Relaxed structures: La2YRh4Sb3

One point defect at a time was put into La2YRh4Sb3: Rh vacancy (site 2 of 3); Y-on-Rh antisite (site 2 of 3); O interstitial. The perfect cell has 30 atoms. Its lattice was held, and the atoms relaxed.

La2YRh4Sb3 (P-4m2), relaxed in r2SCAN:
{"group": "P-4m2", "cell": {"a": 4.425, "c": 11.373}, "sites": [["La", "2g", 0, 0.5, 0.7311], ["Rh", "1c", 0.5, 0.5, 0.5], ["Rh", "1d", 0, 0, 0.5], ["Rh", "2g", 0, 0.5, 0.1455], ["Sb", "1b", 0.5, 0.5, 0], ["Sb", "2g", 0, 0.5, 0.3721], ["Y", "1a", 0, 0, 0]]}

La2YRh4Sb3 (P-4m2), relaxed in PBEsol:
{"group": "P-4m2", "cell": {"a": 4.374, "c": 11.305}, "sites": [["La", "2g", 0, 0.5, 0.7328], ["Rh", "1c", 0.5, 0.5, 0.5], ["Rh", "1d", 0, 0, 0.5], ["Rh", "2g", 0, 0.5, 0.145], ["Sb", "1b", 0.5, 0.5, 0], ["Sb", "2g", 0, 0.5, 0.3713], ["Y", "1a", 0, 0, 0]]}

La2YRh4Sb3 (P-4m2), relaxed in r2SCAN+D3(BJ)-ATM:
{"group": "P-4m2", "cell": {"a": 4.404, "c": 11.353}, "sites": [["La", "2g", 0, 0.5, 0.732], ["Rh", "1c", 0.5, 0.5, 0.5], ["Rh", "1d", 0, 0, 0.5], ["Rh", "2g", 0, 0.5, 0.1456], ["Sb", "1b", 0.5, 0.5, 0], ["Sb", "2g", 0, 0.5, 0.3719], ["Y", "1a", 0, 0, 0]]}

A neutral Rh vacancy (site 2 of 3) in La2YRh4Sb3 (P-4m2), 30-atom cell, relaxed in r2SCAN:
{"group": "C222", "cell": {"a": 6.257, "b": 18.772, "c": 11.373}, "sites": [["La", "4k", 0.25, 0.25, 0.7269], ["La", "8l", 0.2313, 0.4177, 0.2697], ["Rh", "2c", 0, 0.5, 0.5], ["Rh", "4h", 0, 0.1721, 0.5], ["Rh", "4h", 0, 0.3383, 0.5], ["Rh", "4k", 0.25, 0.25, 0.146], ["Rh", "8l", 0.2448, 0.4173, 0.851], ["Sb", "2b", 0, 0.5, 0], ["Sb", "4g", 0, 0.1662, 0], ["Sb", "4k", 0.25, 0.25, 0.3725], ["Sb", "8l", 0.2287, 0.0795, 0.6202], ["Y", "2a", 0, 0, 0], ["Y", "4g", 0, 0.3331, 0]]}

A neutral Rh vacancy (site 2 of 3) in La2YRh4Sb3 (P-4m2), 30-atom cell, relaxed in PBEsol:
{"group": "C222", "cell": {"a": 6.186, "b": 18.559, "c": 11.305}, "sites": [["La", "4k", 0.25, 0.25, 0.7275], ["La", "8l", 0.2276, 0.4173, 0.267], ["Rh", "2c", 0, 0.5, 0.5], ["Rh", "4h", 0, 0.1723, 0.5], ["Rh", "4h", 0, 0.3386, 0.5], ["Rh", "4k", 0.25, 0.25, 0.1455], ["Rh", "8l", 0.2449, 0.4176, 0.8502], ["Sb", "2b", 0, 0.5, 0], ["Sb", "4g", 0, 0.1661, 0], ["Sb", "4k", 0.25, 0.25, 0.3716], ["Sb", "8l", 0.2231, 0.0779, 0.6189], ["Y", "2a", 0, 0, 0], ["Y", "4g", 0, 0.3331, 0]]}

A neutral Rh vacancy (site 2 of 3) in La2YRh4Sb3 (P-4m2), 30-atom cell, relaxed in r2SCAN+D3(BJ)-ATM:
{"group": "C222", "cell": {"a": 6.228, "b": 18.684, "c": 11.353}, "sites": [["La", "4k", 0.25, 0.25, 0.7276], ["La", "8l", 0.2309, 0.4176, 0.2688], ["Rh", "2c", 0, 0.5, 0.5], ["Rh", "4h", 0, 0.172, 0.5], ["Rh", "4h", 0, 0.3384, 0.5], ["Rh", "4k", 0.25, 0.25, 0.1463], ["Rh", "8l", 0.2451, 0.4173, 0.8506], ["Sb", "2b", 0, 0.5, 0], ["Sb", "4g", 0, 0.1662, 0], ["Sb", "4k", 0.25, 0.25, 0.3723], ["Sb", "8l", 0.2274, 0.079, 0.62], ["Y", "2a", 0, 0, 0], ["Y", "4g", 0, 0.3331, 0]]}

A neutral Y-on-Rh antisite (site 2 of 3) in La2YRh4Sb3 (P-4m2), 30-atom cell, relaxed in r2SCAN:
{"group": "C222", "cell": {"a": 6.257, "b": 18.772, "c": 11.373}, "sites": [["La", "4k", 0.25, 0.25, 0.7229], ["La", "8l", 0.2398, 0.0886, 0.2524], ["Rh", "2c", 0, 0.5, 0.5], ["Rh", "4h", 0, 0.1609, 0.5], ["Rh", "4h", 0, 0.3368, 0.5], ["Rh", "4k", 0.25, 0.25, 0.1527], ["Rh", "8l", 0.2455, 0.4141, 0.8663], ["Sb", "2b", 0, 0.5, 0], ["Sb", "4g", 0, 0.1678, 0], ["Sb", "4k", 0.25, 0.25, 0.3818], ["Sb", "8l", 0.2259, 0.4147, 0.6447], ["Y", "2a", 0, 0, 0], ["Y", "2d", 0, 0, 0.5], ["Y", "4g", 0, 0.3299, 0]]}

A neutral Y-on-Rh antisite (site 2 of 3) in La2YRh4Sb3 (P-4m2), 30-atom cell, relaxed in PBEsol:
{"group": "C222", "cell": {"a": 6.186, "b": 18.559, "c": 11.305}, "sites": [["La", "4k", 0.25, 0.25, 0.7255], ["La", "8l", 0.2391, 0.088, 0.2513], ["Rh", "2c", 0, 0.5, 0.5], ["Rh", "4h", 0, 0.1611, 0.5], ["Rh", "4h", 0, 0.3367, 0.5], ["Rh", "4k", 0.25, 0.25, 0.1522], ["Rh", "8l", 0.2459, 0.4143, 0.8658], ["Sb", "2b", 0, 0.5, 0], ["Sb", "4g", 0, 0.1679, 0], ["Sb", "4k", 0.25, 0.25, 0.3805], ["Sb", "8l", 0.226, 0.4144, 0.6445], ["Y", "2a", 0, 0, 0], ["Y", "2d", 0, 0, 0.5], ["Y", "4g", 0, 0.3302, 0]]}

A neutral Y-on-Rh antisite (site 2 of 3) in La2YRh4Sb3 (P-4m2), 30-atom cell, relaxed in r2SCAN+D3(BJ)-ATM:
{"group": "C222", "cell": {"a": 6.228, "b": 18.684, "c": 11.353}, "sites": [["La", "4k", 0.25, 0.25, 0.7242], ["La", "8l", 0.2397, 0.0883, 0.2521], ["Rh", "2c", 0, 0.5, 0.5], ["Rh", "4h", 0, 0.1611, 0.5], ["Rh", "4h", 0, 0.3367, 0.5], ["Rh", "4k", 0.25, 0.25, 0.1527], ["Rh", "8l", 0.2456, 0.4142, 0.8659], ["Sb", "2b", 0, 0.5, 0], ["Sb", "4g", 0, 0.1678, 0], ["Sb", "4k", 0.25, 0.25, 0.3813], ["Sb", "8l", 0.2262, 0.4146, 0.6446], ["Y", "2a", 0, 0, 0], ["Y", "2d", 0, 0, 0.5], ["Y", "4g", 0, 0.3301, 0]]}

A neutral O interstitial in La2YRh4Sb3 (P-4m2), 30-atom cell, relaxed in r2SCAN:
31
Lattice="4.4246 4.4246 0 -8.8493 4.4246 0 0 0 11.3726" pbc="T T T"
Sb -2.228 2.268 0.001
Sb -2.197 6.724 0.001
Y -4.41 4.504 0.073
Y -0.014 4.488 0.073
Rh -2.212 4.496 1.65
Rh -6.527 4.504 1.736
Rh 2.102 4.488 1.736
O 0 0.071 2.039
La -0.006 2.175 3.038
La -4.425 2.284 3.018
La -4.419 6.817 3.038
Sb -2.212 4.496 4.23
Sb -6.52 4.503 4.333
Sb 2.096 4.489 4.333
Rh 0 0.071 5.679
Rh -2.221 2.294 5.722
Rh -2.204 6.698 5.722
Rh 2.212 2.284 5.757
Rh -4.35 4.501 5.801
Rh -0.075 4.491 5.801
Sb -0.029 2.245 7.175
Sb -4.425 2.284 7.185
Sb -4.396 6.747 7.175
La -6.581 4.525 8.32
La 2.157 4.467 8.32
La -2.212 4.496 8.404
Rh 0.005 2.318 9.743
Rh -4.43 6.674 9.743
Rh -4.425 2.284 9.756
Y 0 0.071 11.285
Sb 2.212 2.284 11.363

A neutral O interstitial in La2YRh4Sb3 (P-4m2), 30-atom cell, relaxed in PBEsol:
31
Lattice="4.3745 4.3745 0 -8.749 4.3745 0 0 0 11.3051" pbc="T T T"
Sb -2.199 2.242 0.014
Sb 2.187 2.258 0.006
Sb -2.175 6.648 0.014
Y -4.36 4.449 0.069
Y -0.014 4.441 0.069
Rh -2.187 4.445 1.642
Rh 2.105 4.434 1.709
Rh -6.48 4.456 1.709
O 0 0.071 2.032
La -0.011 2.163 3.018
La -4.374 2.258 2.991
La -4.364 6.727 3.018
Sb -2.187 4.445 4.199
Sb 2.079 4.439 4.286
Sb -6.453 4.452 4.286
Rh 0 0.071 5.637
Rh -2.199 2.267 5.686
Rh 2.187 2.258 5.722
Rh -2.175 6.623 5.686
Rh -0.066 4.435 5.762
Rh -4.308 4.455 5.762
Sb -0.031 2.212 7.14
Sb -4.344 6.678 7.14
Sb -4.374 2.258 7.153
La 2.127 4.413 8.291
La -6.502 4.477 8.291
La -2.187 4.445 8.364
Rh -4.374 2.258 9.705
Rh 0.008 2.298 9.688
Rh -4.382 6.592 9.688
Y 0 0.071 11.206

A neutral O interstitial in La2YRh4Sb3 (P-4m2), 30-atom cell, relaxed in r2SCAN+D3(BJ)-ATM:
31
Lattice="4.4039 4.4039 0 -8.8079 4.4039 0 0 0 11.3528" pbc="T T T"
Sb -2.217 2.256 0.003
Sb -2.187 6.694 0.003
Y -4.388 4.482 0.072
Y -0.016 4.467 0.072
Rh -6.497 4.485 1.732
Rh -2.202 4.475 1.651
Rh 2.093 4.465 1.732
O 0 0.071 2.036
La -0.007 2.174 3.029
La -4.404 2.273 3.007
La -4.397 6.776 3.029
Sb -2.202 4.475 4.222
Sb -6.493 4.482 4.32
Sb 2.089 4.468 4.32
Rh 0 0.071 5.666
Rh -2.211 2.282 5.712
Rh 2.202 2.273 5.746
Rh -2.193 6.668 5.712
Rh -4.333 4.481 5.789
Rh -0.071 4.469 5.789
Sb -0.028 2.233 7.166
Sb -4.404 2.273 7.176
Sb -4.376 6.717 7.166
La 2.147 4.447 8.317
La -6.551 4.503 8.317
La -2.202 4.475 8.395
Rh -4.404 2.273 9.738
Rh 0.004 2.307 9.724
Rh -4.408 6.643 9.724
Y 0 0.071 11.264
Sb 2.202 2.273 11.345
